Relaxed structures: Ti3Pt2NiSi3

In Ti3Pt2NiSi3, one Pt atom in 8 (site 1 of 2) was replaced by Co, Ag or Au. All runs used one cell of 36 atoms, in which the atoms and the lattice relaxed.

Ti3Pt2NiSi3 (P3m1), relaxed in optPBE-vdW (VASP):
{"group": "P3m1", "cell": {"a": 4.113, "c": 10.086}, "sites": [["Ni", "1c", "2/3", "1/3", 0.9161], ["Pt", "1a", 0, 0, 0.5882], ["Pt", "1b", "1/3", "2/3", 0.2457], ["Si", "1a", 0, 0, 0.3329], ["Si", "1b", "1/3", "2/3", 0.9913], ["Si", "1c", "2/3", "1/3", 0.6784], ["Ti", "1a", 0, 0, 0.8431], ["Ti", "1b", "1/3", "2/3", 0.4999], ["Ti", "1c", "2/3", "1/3", 0.1543]]}

Co substituting for Pt (site 1 of 2) in Ti3Pt2NiSi3 (P3m1), 1 in 8, relaxed in r2SCAN (our DFT code):
{"group": "P3m1", "cell": {"a": 8.104, "c": 9.978}, "sites": [["Co", "1a", 0, 0, 0.7554], ["Ni", "1c", "2/3", "1/3", 0.0845], ["Ni", "3d", 0.1659, 0.3318, 0.0825], ["Pt", "1b", "1/3", "2/3", 0.4114], ["Pt", "3d", 0.3323, 0.1662, 0.4134], ["Pt", "3d", 0.5003, 0.0006, 0.754], ["Si", "1a", 0, 0, 0.0019], ["Si", "1b", "1/3", "2/3", 0.6684], ["Si", "1c", "2/3", "1/3", 0.3212], ["Si", "3d", 0.0019, 0.5009, 0.0067], ["Si", "3d", 0.1658, 0.3316, 0.3203], ["Si", "3d", 0.3218, 0.1609, 0.6713], ["Ti", "1a", 0, 0, 0.5138], ["Ti", "1b", "1/3", "2/3", 0.1557], ["Ti", "1c", "2/3", "1/3", 0.8472], ["Ti", "3d", 0.1581, 0.3162, 0.8412], ["Ti", "3d", 0.333, 0.1665, 0.1561], ["Ti", "3d", 0.5001, 0.0003, 0.5014]]}

Co substituting for Pt (site 1 of 2) in Ti3Pt2NiSi3 (P3m1), 1 in 8, relaxed in PBEsol (our DFT code):
{"group": "P3m1", "cell": {"a": 8.066, "c": 9.936}, "sites": [["Co", "1a", 0, 0, 0.7555], ["Ni", "1c", "2/3", "1/3", 0.0844], ["Ni", "3d", 0.166, 0.3319, 0.0823], ["Pt", "1b", "1/3", "2/3", 0.4113], ["Pt", "3d", 0.3322, 0.1661, 0.4134], ["Pt", "3d", 0.5003, 0.0006, 0.7542], ["Si", "1a", 0, 0, 0.002], ["Si", "1b", "1/3", "2/3", 0.6681], ["Si", "1c", "2/3", "1/3", 0.3211], ["Si", "3d", 0.0017, 0.5009, 0.007], ["Si", "3d", 0.1659, 0.3317, 0.3201], ["Si", "3d", 0.3214, 0.1607, 0.6712], ["Ti", "1a", 0, 0, 0.5135], ["Ti", "1b", "1/3", "2/3", 0.1556], ["Ti", "1c", "2/3", "1/3", 0.8472], ["Ti", "3d", 0.1582, 0.3165, 0.8414], ["Ti", "3d", 0.3329, 0.1665, 0.156], ["Ti", "3d", 0.5002, 0.0003, 0.5015]]}

Co substituting for Pt (site 1 of 2) in Ti3Pt2NiSi3 (P3m1), 1 in 8, relaxed in optPBE-vdW (VASP):
{"group": "P3m1", "cell": {"a": 8.173, "c": 10.068}, "sites": [["Co", "1a", 0, 0, 0.7554], ["Ni", "1c", "2/3", "1/3", 0.0847], ["Ni", "3d", 0.1659, 0.3318, 0.0824], ["Pt", "1b", "1/3", "2/3", 0.4112], ["Pt", "3d", 0.3322, 0.1661, 0.4135], ["Pt", "3d", 0.5003, 0.0006, 0.7541], ["Si", "1a", 0, 0, 0.0018], ["Si", "1b", "1/3", "2/3", 0.6679], ["Si", "1c", "2/3", "1/3", 0.3211], ["Si", "3d", 0.0016, 0.5008, 0.0071], ["Si", "3d", 0.1659, 0.3317, 0.3201], ["Si", "3d", 0.3214, 0.1607, 0.6712], ["Ti", "1a", 0, 0, 0.5139], ["Ti", "1b", "1/3", "2/3", 0.1555], ["Ti", "1c", "2/3", "1/3", 0.8471], ["Ti", "3d", 0.1582, 0.3163, 0.8411], ["Ti", "3d", 0.3329, 0.1665, 0.1562], ["Ti", "3d", 0.5001, 0.0003, 0.5015]]}

Co substituting for Pt (site 1 of 2) in Ti3Pt2NiSi3 (P3m1), 1 in 8, relaxed in HSE06 (our DFT code):
{"group": "P3m1", "cell": {"a": 8.08, "c": 9.943}, "sites": [["Co", "1a", 0, 0, 0.7547], ["Ni", "1c", "2/3", "1/3", 0.0848], ["Ni", "3d", 0.1659, 0.3317, 0.0825], ["Pt", "1b", "1/3", "2/3", 0.4111], ["Pt", "3d", 0.3322, 0.1661, 0.4135], ["Pt", "3d", 0.5004, 0.0008, 0.7538], ["Si", "1a", 0, 0, 0.0019], ["Si", "1b", "1/3", "2/3", 0.6694], ["Si", "1c", "2/3", "1/3", 0.3216], ["Si", "3d", 0.0021, 0.501, 0.0064], ["Si", "3d", 0.1658, 0.3315, 0.3205], ["Si", "3d", 0.3228, 0.1614, 0.6715], ["Ti", "1a", 0, 0, 0.515], ["Ti", "1b", "1/3", "2/3", 0.1554], ["Ti", "1c", "2/3", "1/3", 0.847], ["Ti", "3d", 0.1577, 0.3153, 0.8404], ["Ti", "3d", 0.3331, 0.1665, 0.1558], ["Ti", "3d", 0.5, 0.0001, 0.5018]]}

Ag substituting for Pt (site 1 of 2) in Ti3Pt2NiSi3 (P3m1), 1 in 8, relaxed in r2SCAN (our DFT code):
{"group": "P3m1", "cell": {"a": 8.163, "c": 10.017}, "sites": [["Ag", "1a", 0, 0, 0.7528], ["Ni", "1c", "2/3", "1/3", 0.0843], ["Ni", "3d", 0.1671, 0.3341, 0.0841], ["Pt", "1b", "1/3", "2/3", 0.4122], ["Pt", "3d", 0.001, 0.5005, 0.7538], ["Pt", "3d", 0.333, 0.1665, 0.4119], ["Si", "1a", 0, 0, 0.0126], ["Si", "1b", "1/3", "2/3", 0.6664], ["Si", "1c", "2/3", "1/3", 0.3218], ["Si", "3d", 0.167, 0.3339, 0.3214], ["Si", "3d", 0.3394, 0.1697, 0.6655], ["Si", "3d", 0.5003, 0.0006, 0.009], ["Ti", "1a", 0, 0, 0.4968], ["Ti", "1b", "1/3", "2/3", 0.1562], ["Ti", "1c", "2/3", "1/3", 0.848], ["Ti", "3d", 0.0006, 0.5003, 0.499], ["Ti", "3d", 0.1681, 0.3362, 0.8483], ["Ti", "3d", 0.3342, 0.1671, 0.1565]]}

Ag substituting for Pt (site 1 of 2) in Ti3Pt2NiSi3 (P3m1), 1 in 8, relaxed in PBEsol (our DFT code):
{"group": "P3m1", "cell": {"a": 8.125, "c": 9.969}, "sites": [["Ag", "1a", 0, 0, 0.7531], ["Ni", "1c", "2/3", "1/3", 0.0842], ["Ni", "3d", 0.1669, 0.3339, 0.0839], ["Pt", "1b", "1/3", "2/3", 0.412], ["Pt", "3d", 0.0009, 0.5005, 0.7542], ["Pt", "3d", 0.333, 0.1665, 0.4118], ["Si", "1a", 0, 0, 0.0128], ["Si", "1b", "1/3", "2/3", 0.6662], ["Si", "1c", "2/3", "1/3", 0.3218], ["Si", "3d", 0.1669, 0.3338, 0.3213], ["Si", "3d", 0.339, 0.1695, 0.6655], ["Si", "3d", 0.5003, 0.0005, 0.0092], ["Ti", "1a", 0, 0, 0.497], ["Ti", "1b", "1/3", "2/3", 0.156], ["Ti", "1c", "2/3", "1/3", 0.8477], ["Ti", "3d", 0.0006, 0.5003, 0.4992], ["Ti", "3d", 0.1681, 0.3361, 0.848], ["Ti", "3d", 0.3341, 0.1671, 0.1565]]}

Ag substituting for Pt (site 1 of 2) in Ti3Pt2NiSi3 (P3m1), 1 in 8, relaxed in optPBE-vdW (VASP):
{"group": "P3m1", "cell": {"a": 8.234, "c": 10.107}, "sites": [["Ag", "1a", 0, 0, 0.7529], ["Ni", "1c", "2/3", "1/3", 0.0843], ["Ni", "3d", 0.1671, 0.3341, 0.0843], ["Pt", "1b", "1/3", "2/3", 0.4122], ["Pt", "3d", 0.001, 0.5005, 0.7539], ["Pt", "3d", 0.333, 0.1665, 0.4118], ["Si", "1a", 0, 0, 0.0127], ["Si", "1b", "1/3", "2/3", 0.6662], ["Si", "1c", "2/3", "1/3", 0.3216], ["Si", "3d", 0.167, 0.334, 0.3213], ["Si", "3d", 0.3391, 0.1695, 0.6654], ["Si", "3d", 0.5003, 0.0006, 0.0093], ["Ti", "1a", 0, 0, 0.4967], ["Ti", "1b", "1/3", "2/3", 0.1561], ["Ti", "1c", "2/3", "1/3", 0.8477], ["Ti", "3d", 0.0005, 0.5003, 0.4992], ["Ti", "3d", 0.1682, 0.3365, 0.8482], ["Ti", "3d", 0.3341, 0.1671, 0.1565]]}

Ag substituting for Pt (site 1 of 2) in Ti3Pt2NiSi3 (P3m1), 1 in 8, relaxed in HSE06 (our DFT code):
{"group": "P3m1", "cell": {"a": 8.141, "c": 9.982}, "sites": [["Ag", "1a", 0, 0, 0.7522], ["Ni", "1c", "2/3", "1/3", 0.0847], ["Ni", "3d", 0.1672, 0.3345, 0.0843], ["Pt", "1b", "1/3", "2/3", 0.4123], ["Pt", "3d", 0.0014, 0.5007, 0.7539], ["Pt", "3d", 0.3329, 0.1665, 0.4117], ["Si", "1a", 0, 0, 0.0118], ["Si", "1b", "1/3", "2/3", 0.6663], ["Si", "1c", "2/3", "1/3", 0.3219], ["Si", "3d", 0.1672, 0.3344, 0.3218], ["Si", "3d", 0.3396, 0.1698, 0.6656], ["Si", "3d", 0.5007, 0.0014, 0.0092], ["Ti", "1a", 0, 0, 0.4964], ["Ti", "1b", "1/3", "2/3", 0.1563], ["Ti", "1c", "2/3", "1/3", 0.8479], ["Ti", "3d", 0.0006, 0.5003, 0.499], ["Ti", "3d", 0.1679, 0.3358, 0.848], ["Ti", "3d", 0.334, 0.167, 0.1564]]}

Au substituting for Pt (site 1 of 2) in Ti3Pt2NiSi3 (P3m1), 1 in 8, relaxed in r2SCAN (our DFT code):
{"group": "P3m1", "cell": {"a": 8.165, "c": 10.019}, "sites": [["Au", "1a", 0, 0, 0.7527], ["Ni", "1c", "2/3", "1/3", 0.0843], ["Ni", "3d", 0.1668, 0.3335, 0.0841], ["Pt", "1b", "1/3", "2/3", 0.4122], ["Pt", "3d", 0.0006, 0.5003, 0.7535], ["Pt", "3d", 0.3331, 0.1665, 0.4123], ["Si", "1a", 0, 0, 0.013], ["Si", "1b", "1/3", "2/3", 0.6664], ["Si", "1c", "2/3", "1/3", 0.3218], ["Si", "3d", 0.1669, 0.3339, 0.3213], ["Si", "3d", 0.3398, 0.1699, 0.6654], ["Si", "3d", 0.5003, 0.0005, 0.0091], ["Ti", "1a", 0, 0, 0.496], ["Ti", "1b", "1/3", "2/3", 0.156], ["Ti", "1c", "2/3", "1/3", 0.848], ["Ti", "3d", 0.0007, 0.5004, 0.4989], ["Ti", "3d", 0.1687, 0.3373, 0.8485], ["Ti", "3d", 0.3342, 0.1671, 0.1566]]}

Au substituting for Pt (site 1 of 2) in Ti3Pt2NiSi3 (P3m1), 1 in 8, relaxed in PBEsol (our DFT code):
{"group": "P3m1", "cell": {"a": 8.127, "c": 9.971}, "sites": [["Au", "1a", 0, 0, 0.7532], ["Ni", "1c", "2/3", "1/3", 0.0841], ["Ni", "3d", 0.1667, 0.3335, 0.0839], ["Pt", "1b", "1/3", "2/3", 0.4119], ["Pt", "3d", 0.0006, 0.5003, 0.7541], ["Pt", "3d", 0.3332, 0.1666, 0.412], ["Si", "1a", 0, 0, 0.0131], ["Si", "1b", "1/3", "2/3", 0.6662], ["Si", "1c", "2/3", "1/3", 0.3218], ["Si", "3d", 0.1669, 0.3338, 0.3213], ["Si", "3d", 0.3397, 0.1699, 0.6653], ["Si", "3d", 0.5003, 0.0006, 0.0093], ["Ti", "1a", 0, 0, 0.4964], ["Ti", "1b", "1/3", "2/3", 0.1561], ["Ti", "1c", "2/3", "1/3", 0.8477], ["Ti", "3d", 0.0007, 0.5004, 0.4991], ["Ti", "3d", 0.1686, 0.3372, 0.8482], ["Ti", "3d", 0.3342, 0.1671, 0.1566]]}

Au substituting for Pt (site 1 of 2) in Ti3Pt2NiSi3 (P3m1), 1 in 8, relaxed in optPBE-vdW (VASP):
{"group": "P3m1", "cell": {"a": 8.236, "c": 10.107}, "sites": [["Au", "1a", 0, 0, 0.7529], ["Ni", "1c", "2/3", "1/3", 0.0842], ["Ni", "3d", 0.1668, 0.3336, 0.0842], ["Pt", "1b", "1/3", "2/3", 0.4121], ["Pt", "3d", 0.0007, 0.5003, 0.7538], ["Pt", "3d", 0.3332, 0.1666, 0.412], ["Si", "1a", 0, 0, 0.0133], ["Si", "1b", "1/3", "2/3", 0.6662], ["Si", "1c", "2/3", "1/3", 0.3217], ["Si", "3d", 0.1669, 0.3339, 0.3213], ["Si", "3d", 0.3399, 0.1699, 0.6652], ["Si", "3d", 0.5003, 0.0005, 0.0094], ["Ti", "1a", 0, 0, 0.4962], ["Ti", "1b", "1/3", "2/3", 0.1561], ["Ti", "1c", "2/3", "1/3", 0.8476], ["Ti", "3d", 0.0007, 0.5003, 0.4991], ["Ti", "3d", 0.1687, 0.3374, 0.8482], ["Ti", "3d", 0.3342, 0.1671, 0.1566]]}
